Mg2PbZnSe4 (I-42m)

This crystal was built from Mg2HgZnSe4 (I-42m) by replacing Hg by Pb.

Structure relaxed by HSE06 in our DFT code. Relaxed separately: r2SCAN (our DFT code) and the hybrid HISS+SOC (our DFT code).

Computing times, on virtual CPUs of a shared AMD EPYC server
Method | k-points | One run
HSE06 (our DFT code) | 4×4×4 | 90 s on 2 CPUs
r2SCAN (our DFT code) | 6×6×6 | 91 s on 1 CPU
GLLB-SC (GPAW) | 6×6×6 | not given
mBEEF (VASP) | 6×6×6 | not given
HISS+SOC (our DFT code) | 3×3×3 | 2.6 min on 8 CPUs
One run is the wall time to compute the 8-atom cell from scratch, at fixed geometry with those k-points, plus any analysis of its bands, orbitals and charges, which differs between methods. Semilocal runs correct the energies, forces and stresses of HSE06 (our DFT code) and HISS+SOC (our DFT code) for a coarse k-mesh, and a single run's time leaves them out.

HISS is a doubly range-separated hybrid on PBE, with exact exchange only at middle range.

Band gap (eV): HSE06 gives 2.04, r2SCAN gives 1.71, HISS+SOC gives 1.70
Formation energy (eV/atom): HSE06 gives −0.983, r2SCAN gives −1.017
Volume per atom (Å³): HSE06 gives 28.37, r2SCAN gives 28.11, HISS+SOC gives 27.98
Harmonic-mean electron mass (m_e): r2SCAN gives 0.542, HISS+SOC gives 0.879
Harmonic-mean hole mass (m_e): r2SCAN gives 0.76, HISS+SOC gives 0.68
Highest TO phonon at Γ (cm⁻¹): HSE06 gives 265, r2SCAN gives 269, HISS+SOC gives 270

In HSE06 the gap is indirect. GLLB-SC in the program GPAW disagrees on the band gap, giving 2.66 eV.

At 0 K, HSE06 finds no imaginary vibration at the zone centre, though the machine-learned potential PET-MAD-S 1.6+D3(BJ) finds almost no stiffness against one strain.

The crystal is tetragonal (I-42m). Its primitive cell in extended XYZ format, in Å:
8
Lattice="-3.1108 3.1108 5.8633 3.1108 -3.1108 5.8633 3.1108 3.1108 -5.8633" pbc="T T T"
Mg 3.111 0 2.932
Mg 0 3.111 2.932
Zn 0 0 5.863
Se 1.355 -1.355 4.288
Se 1.756 1.756 1.575
Se -1.355 1.355 4.288
Se 1.355 1.355 7.438
Pb 0 0 0

Mg has 4 Se at 2.60 Å; Zn has 4 Se at 2.48 Å; Pb has 4 Se at 2.94 Å.